Relaxed structures: Cu3SbS4

In Cu3SbS4, one Sb atom in 4 was replaced by Al, Co or Ga. All runs used one cell of 32 atoms, in which the atoms and the lattice relaxed.

Cu3SbS4 (I-42m), relaxed in r2SCAN+D3(BJ)-ATM+SOC:
{"group": "I-42m", "cell": {"a": 5.347, "c": 10.692}, "sites": [["Cu", "2a", 0, 0, 0], ["Cu", "4d", 0, 0.5, 0.25], ["S", "8i", 0.238, 0.238, 0.8682], ["Sb", "2b", 0, 0, 0.5]]}

Al substituting for Sb in Cu3SbS4 (I-42m), 1 in 4, relaxed in r2SCAN:
{"group": "I-4m2", "cell": {"a": 7.539, "c": 21.356}, "sites": [["Al", "2a", 0, 0, 0], ["Cu", "4e", 0, 0, 0.2505], ["Cu", "4f", 0, 0.5, 0.5007], ["Cu", "16j", 0.244, 0.2486, 0.8775], ["S", "8i", 0, 0.2368, 0.1831], ["S", "8i", 0, 0.2384, 0.683], ["S", "8i", 0, 0.2479, 0.9394], ["S", "8i", 0, 0.2633, 0.4338], ["Sb", "2b", 0, 0, 0.5], ["Sb", "2c", 0, 0.5, 0.25], ["Sb", "2d", 0, 0.5, 0.75]]}

Al substituting for Sb in Cu3SbS4 (I-42m), 1 in 4, relaxed in PBEsol:
{"group": "I-4m2", "cell": {"a": 7.487, "c": 21.162}, "sites": [["Al", "2a", 0, 0, 0], ["Cu", "4e", 0, 0, 0.2506], ["Cu", "4f", 0, 0.5, 0.5006], ["Cu", "16j", 0.2448, 0.249, 0.8773], ["S", "8i", 0, 0.2327, 0.1823], ["S", "8i", 0, 0.2345, 0.6819], ["S", "8i", 0, 0.2504, 0.9389], ["S", "8i", 0, 0.2674, 0.433], ["Sb", "2b", 0, 0, 0.5], ["Sb", "2c", 0, 0.5, 0.25], ["Sb", "2d", 0, 0.5, 0.75]]}

Co substituting for Sb in Cu3SbS4 (I-42m), 1 in 4, spin-polarized, relaxed in r2SCAN:
{"group": "I-4m2", "cell": {"a": 7.513, "c": 21.301}, "sites": [["Co", "2a", 0, 0, 0], ["Cu", "4e", 0, 0, 0.2516], ["Cu", "4f", 0, 0.5, 0.504], ["Cu", "16j", 0.2405, 0.2489, 0.8786], ["S", "8i", 0, 0.2359, 0.1834], ["S", "8i", 0, 0.2396, 0.6819], ["S", "8i", 0, 0.243, 0.9412], ["S", "8i", 0, 0.2642, 0.4345], ["Sb", "2b", 0, 0, 0.5], ["Sb", "2c", 0, 0.5, 0.25], ["Sb", "2d", 0, 0.5, 0.75]]}

Co substituting for Sb in Cu3SbS4 (I-42m), 1 in 4, spin-polarized, relaxed in PBEsol:
{"group": "I-4m2", "cell": {"a": 7.441, "c": 21.064}, "sites": [["Co", "2a", 0, 0, 0], ["Cu", "4e", 0, 0, 0.2534], ["Cu", "4f", 0, 0.5, 0.5053], ["Cu", "16j", 0.241, 0.2476, 0.8789], ["S", "8i", 0, 0.2297, 0.1833], ["S", "8i", 0, 0.236, 0.9425], ["S", "8i", 0, 0.2372, 0.6792], ["S", "8i", 0, 0.2704, 0.4345], ["Sb", "2b", 0, 0, 0.5], ["Sb", "2c", 0, 0.5, 0.25], ["Sb", "2d", 0, 0.5, 0.75]]}

Ga substituting for Sb in Cu3SbS4 (I-42m), 1 in 4, relaxed in r2SCAN:
{"group": "I-4m2", "cell": {"a": 7.54, "c": 21.373}, "sites": [["Cu", "4e", 0, 0, 0.2503], ["Cu", "4f", 0, 0.5, 0.5009], ["Cu", "16j", 0.2442, 0.2489, 0.8774], ["Ga", "2a", 0, 0, 0], ["S", "8i", 0, 0.2369, 0.183], ["S", "8i", 0, 0.238, 0.6832], ["S", "8i", 0, 0.2501, 0.9387], ["S", "8i", 0, 0.2633, 0.4339], ["Sb", "2b", 0, 0, 0.5], ["Sb", "2c", 0, 0.5, 0.25], ["Sb", "2d", 0, 0.5, 0.75]]}

Ga substituting for Sb in Cu3SbS4 (I-42m), 1 in 4, relaxed in PBEsol:
{"group": "I-4m2", "cell": {"a": 7.488, "c": 21.18}, "sites": [["Cu", "4e", 0, 0, 0.2504], ["Cu", "4f", 0, 0.5, 0.5009], ["Cu", "16j", 0.245, 0.2492, 0.8771], ["Ga", "2a", 0, 0, 0], ["S", "8i", 0, 0.2329, 0.1822], ["S", "8i", 0, 0.2341, 0.6821], ["S", "8i", 0, 0.2522, 0.9382], ["S", "8i", 0, 0.2675, 0.4331], ["Sb", "2b", 0, 0, 0.5], ["Sb", "2c", 0, 0.5, 0.25], ["Sb", "2d", 0, 0.5, 0.75]]}

Ga substituting for Sb in Cu3SbS4 (I-42m), 1 in 4, relaxed in r2SCAN+D3(BJ)-ATM+SOC:
{"group": "I-4m2", "cell": {"a": 7.506, "c": 21.282}, "sites": [["Cu", "4e", 0, 0, 0.2503], ["Cu", "4f", 0, 0.5, 0.5009], ["Cu", "16j", 0.2442, 0.2491, 0.8773], ["Ga", "2a", 0, 0, 0], ["S", "8i", 0, 0.2367, 0.183], ["S", "8i", 0, 0.2377, 0.6832], ["S", "8i", 0, 0.2503, 0.9387], ["S", "8i", 0, 0.2636, 0.4338], ["Sb", "2b", 0, 0, 0.5], ["Sb", "2c", 0, 0.5, 0.25], ["Sb", "2d", 0, 0.5, 0.75]]}
